Cubic Hf2Co21B6 from first principles

The starting structure is Materials Project mp-1194066.

Method
VASP relaxed the atoms and the lattice in PBE, with PBE PAW potentials (B, Co, Hf_pv), a 520 eV cutoff, Gaussian smearing of 0.1 eV and 5×5×5 k-points along the computed cell's own vectors. The spins are collinear and spin–orbit coupling is left out, so no moment has an orbital part. An atom's moment is the part within a sphere round it, so the atoms' moments needn't add up to the cell's. In a test, such moments on V to Ni lay typically 0.2 to 0.4 μB from measured ordered moments.

Computing times, on virtual CPUs of a shared server
Method | k-points | Work | Runs | Total CPU time
PBE (VASP) | 5×5×5 | 1 cell of 29 atoms, relaxed | 2 | 54 min
A total includes any relaxation, mostly from another method's geometry, and further runs for band edges, spin states, other properties or references, whose cells and meshes can differ.

The PBE formation energy is against the pure elements, each relaxed by the same method, and has no fitted corrections. In a test on known compounds, such values lay typically 0.05 eV per atom from measured enthalpies, and over 0.18 in one case of ten. It doesn't show whether the crystal is stable against other compounds.

Structure
The crystal is cubic (Fm-3m). Its 29-atom cell in fractional coordinates:
a, b, c = 7.455, 7.455, 7.455 Å; α, β, γ = 60°, 60°, 60°
B 0.7264 0.7264 0.2736
B 0.2736 0.7264 0.2736
B 0.7264 0.2736 0.2736
B 0.2736 0.2736 0.7264
B 0.7264 0.2736 0.7264
B 0.2736 0.7264 0.7264
Co 0 0 0
Co 0.6144 0.6144 0.1568
Co 0.6144 0.1568 0.6144
Co 0.1568 0.6144 0.6144
Co 0.6144 0.6144 0.6144
Co 0.3856 0.3856 0.8432
Co 0.3856 0.8432 0.3856
Co 0.8432 0.3856 0.3856
Co 0.3856 0.3856 0.3856
Co 0 0 0.3376
Co 0.6624 0 0.3376
Co 0 0.6624 0.3376
Co 0.6624 0.3376 0
Co 0 0.3376 0
Co 0 0.3376 0.6624
Co 0.3376 0.6624 0
Co 0.3376 0 0.6624
Co 0.3376 0 0
Co 0 0 0.6624
Co 0 0.6624 0
Co 0.6624 0 0
Hf 0.75 0.75 0.75
Hf 0.25 0.25 0.25

Spin moments in μB, in the same order of atoms:
PBE: −0.07 −0.07 −0.07 −0.07 −0.07 −0.07 1.63 0.59 0.59 0.59 0.59 0.59 0.59 0.59 0.59 1.20 1.20 1.20 1.20 1.20 1.20 1.20 1.20 1.20 1.20 1.20 1.20 −0.24 −0.24

Results
Property | Method and value
Net spin moment of the 29-atom cell | PBE gives 19.46 μB
Formation energy | PBE gives −0.299 eV/atom
Volume | PBE gives 10.10 Å³ per atom

In PBE the state given has parallel spins, and no gap or one of under 0.1 eV. Its spins started with sizes of 2.5 μB on Co. The crystal was relaxed from a start with parallel spins. No other order was tried, so the true one is left open. The relaxation kept the symmetry of the atoms and their starting spins. Any distortions of under 0.02 Å were then averaged out.